Relaxed structures: Ca4ZnO5

Biaxial strain was applied to Ca4ZnO5 in the (001) plane. Positive strain is tensile. The atoms and the rest of the lattice relaxed, so that the only stress is the imposed one.

Ca4ZnO5 (I4), relaxed in PBEsol (Quantum ESPRESSO):
{"group": "I4", "cell": {"a": 7.351, "c": 4.746}, "sites": [["Ca", "8c", 0.101, 0.2965, 0.0001], ["O", "2a", 0, 0, 0.0327], ["O", "8c", 0.0948, 0.2903, 0.5035], ["Zn", "2a", 0, 0, 0.4682]]}

Ca4ZnO5 (I4), relaxed in r2SCAN (VASP):
{"group": "I4", "cell": {"a": 7.408, "c": 4.787}, "sites": [["Ca", "8c", 0.1009, 0.2965, 0.0001], ["O", "2a", 0, 0, 0.035], ["O", "8c", 0.0941, 0.289, 0.5034], ["Zn", "2a", 0, 0, 0.4662]]}

Ca4ZnO5 (I4), +0.5% biaxial strain in the (001) plane, relaxed in HSE06 (VASP):
{"group": "I4", "cell": {"a": 7.444, "c": 4.774}, "sites": [["Ca", "8c", 0.1016, 0.2964, 0.0004], ["O", "2a", 0, 0, 0.0335], ["O", "8c", 0.094, 0.2891, 0.5035], ["Zn", "2a", 0, 0, 0.4663]]}

Ca4ZnO5 (I4), +0.5% biaxial strain in the (001) plane, relaxed in PBEsol (Quantum ESPRESSO):
{"group": "I4", "cell": {"a": 7.388, "c": 4.73}, "sites": [["Ca", "8c", 0.1012, 0.2964, 0.0003], ["O", "2a", 0, 0, 0.0316], ["O", "8c", 0.0948, 0.2904, 0.5034], ["Zn", "2a", 0, 0, 0.4689]]}

Ca4ZnO5 (I4), +0.5% biaxial strain in the (001) plane, relaxed in r2SCAN (VASP):
{"group": "I4", "cell": {"a": 7.445, "c": 4.772}, "sites": [["Ca", "8c", 0.1011, 0.2964, 0.0004], ["O", "2a", 0, 0, 0.0341], ["O", "8c", 0.0941, 0.2891, 0.5033], ["Zn", "2a", 0, 0, 0.4665]]}

Ca4ZnO5 (I4), +1% biaxial strain in the (001) plane, relaxed in HSE06 (VASP):
{"group": "I4", "cell": {"a": 7.481, "c": 4.757}, "sites": [["Ca", "8c", 0.1017, 0.2962, 0.0006], ["O", "2a", 0, 0, 0.0325], ["O", "8c", 0.094, 0.2892, 0.5033], ["Zn", "2a", 0, 0, 0.467]]}

Ca4ZnO5 (I4), +1% biaxial strain in the (001) plane, relaxed in PBEsol (Quantum ESPRESSO):
{"group": "I4", "cell": {"a": 7.424, "c": 4.715}, "sites": [["Ca", "8c", 0.1013, 0.2963, 0.0006], ["O", "2a", 0, 0, 0.0306], ["O", "8c", 0.0948, 0.2905, 0.5032], ["Zn", "2a", 0, 0, 0.4695]]}

Ca4ZnO5 (I4), +1% biaxial strain in the (001) plane, relaxed in r2SCAN (VASP):
{"group": "I4", "cell": {"a": 7.482, "c": 4.758}, "sites": [["Ca", "8c", 0.1012, 0.2963, 0.0006], ["O", "2a", 0, 0, 0.0332], ["O", "8c", 0.0941, 0.2893, 0.5032], ["Zn", "2a", 0, 0, 0.4667]]}

Ca4ZnO5 (I4), +1.5% biaxial strain in the (001) plane, relaxed in HSE06 (VASP):
{"group": "I4", "cell": {"a": 7.518, "c": 4.742}, "sites": [["Ca", "8c", 0.1019, 0.2961, 0.0008], ["O", "2a", 0, 0, 0.0315], ["O", "8c", 0.094, 0.2893, 0.5032], ["Zn", "2a", 0, 0, 0.4676]]}

Ca4ZnO5 (I4), +1.5% biaxial strain in the (001) plane, relaxed in PBEsol (Quantum ESPRESSO):
{"group": "I4", "cell": {"a": 7.461, "c": 4.7}, "sites": [["Ca", "8c", 0.1015, 0.2961, 0.0008], ["O", "2a", 0, 0, 0.0296], ["O", "8c", 0.0948, 0.2907, 0.5031], ["Zn", "2a", 0, 0, 0.4701]]}

Ca4ZnO5 (I4), +1.5% biaxial strain in the (001) plane, relaxed in r2SCAN (VASP):
{"group": "I4", "cell": {"a": 7.519, "c": 4.744}, "sites": [["Ca", "8c", 0.1014, 0.2962, 0.0008], ["O", "2a", 0, 0, 0.0324], ["O", "8c", 0.0941, 0.2894, 0.5032], ["Zn", "2a", 0, 0, 0.4668]]}

Ca4ZnO5 (I4), +1.5% biaxial strain in the (001) plane, other dimensions held, relaxed in HSE06 (VASP):
{"group": "I4", "cell": {"a": 7.518, "c": 4.79}, "sites": [["Ca", "8c", 0.1022, 0.2963, 0.0006], ["O", "2a", 0, 0, 0.0351], ["O", "8c", 0.0941, 0.2894, 0.5035], ["Zn", "2a", 0, 0, 0.4638]]}

Ca4ZnO5 (I4), +1.5% biaxial strain in the (001) plane, other dimensions held, relaxed in PBEsol (Quantum ESPRESSO):
{"group": "I4", "cell": {"a": 7.461, "c": 4.746}, "sites": [["Ca", "8c", 0.1017, 0.2963, 0.0005], ["O", "2a", 0, 0, 0.0332], ["O", "8c", 0.095, 0.2908, 0.5034], ["Zn", "2a", 0, 0, 0.4664]]}

Ca4ZnO5 (I4), +1.5% biaxial strain in the (001) plane, other dimensions held, relaxed in r2SCAN (VASP):
{"group": "I4", "cell": {"a": 7.519, "c": 4.787}, "sites": [["Ca", "8c", 0.1016, 0.2963, 0.0005], ["O", "2a", 0, 0, 0.0355], ["O", "8c", 0.0942, 0.2895, 0.5032], ["Zn", "2a", 0, 0, 0.465]]}
